Relaxed structures: Rb2In2PbSn

Shear strain was applied to Rb2In2PbSn between [001] and [110]. The strain is the decrease of the right angle between them, in hundredths of a radian. Only the atoms relaxed in the strained cells.

Rb2In2PbSn (P4mm), relaxed in OFR2 (VASP):
{"group": "P4mm", "cell": {"a": 4.918, "c": 8.844}, "sites": [["In", "2c", 0, 0.5, 0.6651], ["Pb", "1a", 0, 0, 0.4545], ["Rb", "1a", 0, 0, 0.0007], ["Rb", "1b", 0.5, 0.5, 0.3217], ["Sn", "1b", 0.5, 0.5, 0.8652]]}

Rb2In2PbSn (P4mm), relaxed in HISS (our DFT code):
{"group": "P4mm", "cell": {"a": 4.915, "c": 9.081}, "sites": [["In", "2c", 0, 0.5, 0.665], ["Pb", "1a", 0, 0, 0.4592], ["Rb", "1a", 0, 0, 0.0022], ["Rb", "1b", 0.5, 0.5, 0.32], ["Sn", "1b", 0.5, 0.5, 0.8608]]}

Rb2In2PbSn (P4mm), relaxed in HSE06 (our DFT code):
{"group": "P4mm", "cell": {"a": 4.941, "c": 9.094}, "sites": [["In", "2c", 0, 0.5, 0.6651], ["Pb", "1a", 0, 0, 0.4577], ["Rb", "1a", 0, 0, 0.0012], ["Rb", "1b", 0.5, 0.5, 0.3207], ["Sn", "1b", 0.5, 0.5, 0.8625]]}

Rb2In2PbSn (P4mm), relaxed in LDA (SIESTA):
{"group": "P4mm", "cell": {"a": 4.851, "c": 8.637}, "sites": [["In", "2c", 0, 0.5, 0.6652], ["Pb", "1a", 0, 0, 0.4495], ["Rb", "1a", 0, 0, 0.003], ["Rb", "1b", 0.5, 0.5, 0.3194], ["Sn", "1b", 0.5, 0.5, 0.87]]}

Rb2In2PbSn (P4mm), +1.8% shear strain between [001] and [110], relaxed in r2SCAN (our DFT code):
{"group": "Cm", "cell": {"a": 7.013, "b": 7.012, "c": 8.956, "beta": 91.03}, "sites": [["In", "4b", 0.25, 0.2513, 0.6651], ["Pb", "2a", 0.4982, 0.5, 0.4557], ["Rb", "2a", 0.004, 0, 0.0007], ["Rb", "2a", 0.4962, 0, 0.322], ["Sn", "2a", 0.0016, 0.5, 0.8638]]}

Rb2In2PbSn (P4mm), +1.8% shear strain between [001] and [110], relaxed in PBEsol (our DFT code):
{"group": "Cm", "cell": {"a": 6.941, "b": 6.941, "c": 8.857, "beta": 91.03}, "sites": [["In", "4b", 0.25, 0.2512, 0.6654], ["Pb", "2a", 0.4978, 0.5, 0.4536], ["Rb", "2a", 0.0042, 0, 0.0002], ["Rb", "2a", 0.4961, 0, 0.3214], ["Sn", "2a", 0.002, 0.5, 0.8664]]}

Rb2In2PbSn (P4mm), +1.8% shear strain between [001] and [110], relaxed in OFR2 (VASP):
{"group": "Cm", "cell": {"a": 6.955, "b": 6.955, "c": 8.844, "beta": 91.03}, "sites": [["In", "4b", 0.2501, 0.2512, 0.6651], ["Pb", "2a", 0.4981, 0.5, 0.4545], ["Rb", "2a", 0.0039, 0, 0.0009], ["Rb", "2a", 0.4962, 0, 0.3215], ["Sn", "2a", 0.0017, 0.5, 0.8653]]}

Rb2In2PbSn (P4mm), +1.8% shear strain between [001] and [110], relaxed in HISS (our DFT code):
{"group": "Cm", "cell": {"a": 6.953, "b": 6.952, "c": 9.081, "beta": 91.03}, "sites": [["In", "4b", 0.25, 0.2477, 0.335], ["Pb", "2a", 0.4992, 0.5, 0.5407], ["Rb", "2a", 0.0019, 0.5, 0.6799], ["Rb", "2a", 0.4978, 0.5, 0.9978], ["Sn", "2a", 0.001, 0.5, 0.1393]]}

Rb2In2PbSn (P4mm), +1.8% shear strain between [001] and [110], relaxed in HSE06 (our DFT code):
{"group": "Cm", "cell": {"a": 6.989, "b": 6.989, "c": 9.092, "beta": 91.03}, "sites": [["In", "4b", 0.25, 0.2485, 0.3349], ["Pb", "2a", 0.0009, 0, 0.5423], ["Rb", "2a", 0.003, 0.5, 0.6793], ["Rb", "2a", 0.4968, 0.5, 0.9989], ["Sn", "2a", 0.4993, 0, 0.1375]]}

Rb2In2PbSn (P4mm), +3.6% shear strain between [001] and [110], relaxed in r2SCAN (our DFT code):
{"group": "Cm", "cell": {"a": 7.014, "b": 7.012, "c": 8.958, "beta": 92.06}, "sites": [["In", "4b", 0.25, 0.2473, 0.335], ["Pb", "2a", 0.0035, 0, 0.5444], ["Rb", "2a", 0.0075, 0.5, 0.6781], ["Rb", "2a", 0.4921, 0.5, 0.9992], ["Sn", "2a", 0.4969, 0, 0.1362]]}

Rb2In2PbSn (P4mm), +3.6% shear strain between [001] and [110], relaxed in PBEsol (our DFT code):
{"group": "Cm", "cell": {"a": 6.942, "b": 6.941, "c": 8.858, "beta": 92.06}, "sites": [["In", "4b", 0.2501, 0.2474, 0.3347], ["Pb", "2a", 0.0042, 0, 0.5465], ["Rb", "2a", 0.0079, 0.5, 0.6785], ["Rb", "2a", 0.4917, 0.5, 0.9998], ["Sn", "2a", 0.4961, 0, 0.1335]]}

Rb2In2PbSn (P4mm), +3.6% shear strain between [001] and [110], relaxed in OFR2 (VASP):
{"group": "Cm", "cell": {"a": 6.956, "b": 6.955, "c": 8.845, "beta": 92.06}, "sites": [["In", "4b", 0.25, 0.2476, 0.335], ["Pb", "2a", 0.0038, 0, 0.5456], ["Rb", "2a", 0.0076, 0.5, 0.6785], ["Rb", "2a", 0.4922, 0.5, 0.999], ["Sn", "2a", 0.4966, 0, 0.1347]]}

Rb2In2PbSn (P4mm), +3.6% shear strain between [001] and [110], relaxed in HISS (our DFT code):
{"group": "Cm", "cell": {"a": 6.953, "b": 6.952, "c": 9.082, "beta": 92.06}, "sites": [["In", "4b", 0.2501, 0.2459, 0.335], ["Pb", "2a", 0.4995, 0.5, 0.5407], ["Rb", "2a", 0.0045, 0.5, 0.6802], ["Rb", "2a", 0.495, 0.5, 0.9976], ["Sn", "2a", 0.0009, 0.5, 0.1393]]}

Rb2In2PbSn (P4mm), +3.6% shear strain between [001] and [110], relaxed in HSE06 (our DFT code):
{"group": "Cm", "cell": {"a": 6.99, "b": 6.989, "c": 9.093, "beta": 92.06}, "sites": [["In", "4b", 0.2501, 0.2472, 0.3349], ["Pb", "2a", 0.0021, 0, 0.5424], ["Rb", "2a", 0.0061, 0.5, 0.6794], ["Rb", "2a", 0.4934, 0.5, 0.9988], ["Sn", "2a", 0.4982, 0, 0.1374]]}

Rb2In2PbSn (P4mm), +5.4% shear strain between [001] and [110], relaxed in r2SCAN (our DFT code):
{"group": "Cm", "cell": {"a": 7.015, "b": 7.012, "c": 8.959, "beta": 93.09}, "sites": [["In", "4b", 0.25, 0.246, 0.335], ["Pb", "2a", 0.0055, 0, 0.5445], ["Rb", "2a", 0.0114, 0.5, 0.6781], ["Rb", "2a", 0.488, 0.5, 0.999], ["Sn", "2a", 0.4951, 0, 0.1361]]}

Rb2In2PbSn (P4mm), +5.4% shear strain between [001] and [110], relaxed in PBEsol (our DFT code):
{"group": "Cm", "cell": {"a": 6.943, "b": 6.941, "c": 8.86, "beta": 93.09}, "sites": [["In", "4b", 0.2501, 0.2464, 0.3347], ["Pb", "2a", 0.0067, 0, 0.5466], ["Rb", "2a", 0.012, 0.5, 0.6785], ["Rb", "2a", 0.4873, 0.5, 0.9998], ["Sn", "2a", 0.4937, 0, 0.1335]]}

Rb2In2PbSn (P4mm), +5.4% shear strain between [001] and [110], relaxed in OFR2 (VASP):
{"group": "Cm", "cell": {"a": 6.958, "b": 6.955, "c": 8.847, "beta": 93.09}, "sites": [["In", "4b", 0.25, 0.2464, 0.335], ["Pb", "2a", 0.0059, 0, 0.5457], ["Rb", "2a", 0.0115, 0.5, 0.6785], ["Rb", "2a", 0.488, 0.5, 0.9988], ["Sn", "2a", 0.4946, 0, 0.1346]]}

Rb2In2PbSn (P4mm), +5.4% shear strain between [001] and [110], relaxed in HISS (our DFT code):
{"group": "Cm", "cell": {"a": 6.955, "b": 6.952, "c": 9.083, "beta": 93.09}, "sites": [["In", "4b", 0.2501, 0.2446, 0.335], ["Pb", "2a", 0.0009, 0, 0.5408], ["Rb", "2a", 0.0078, 0.5, 0.6803], ["Rb", "2a", 0.4915, 0.5, 0.9974], ["Sn", "2a", 0.4997, 0, 0.1392]]}

Rb2In2PbSn (P4mm), +5.4% shear strain between [001] and [110], relaxed in HSE06 (our DFT code):
{"group": "Cm", "cell": {"a": 6.991, "b": 6.989, "c": 9.095, "beta": 93.09}, "sites": [["In", "4b", 0.2501, 0.2461, 0.3349], ["Pb", "2a", 0.0039, 0, 0.5425], ["Rb", "2a", 0.0097, 0.5, 0.6795], ["Rb", "2a", 0.4897, 0.5, 0.9987], ["Sn", "2a", 0.4966, 0, 0.1373]]}

Rb2In2PbSn (P4mm), +5.4% shear strain between [001] and [110], relaxed in LDA (SIESTA):
{"group": "Cm", "cell": {"a": 6.863, "b": 6.861, "c": 8.64, "beta": 93.09}, "sites": [["In", "4b", 0.25, 0.2459, 0.3349], ["Pb", "2a", 0.0065, 0, 0.5508], ["Rb", "2a", 0.0117, 0.5, 0.6807], ["Rb", "2a", 0.4876, 0.5, 0.9967], ["Sn", "2a", 0.4941, 0, 0.1298]]}
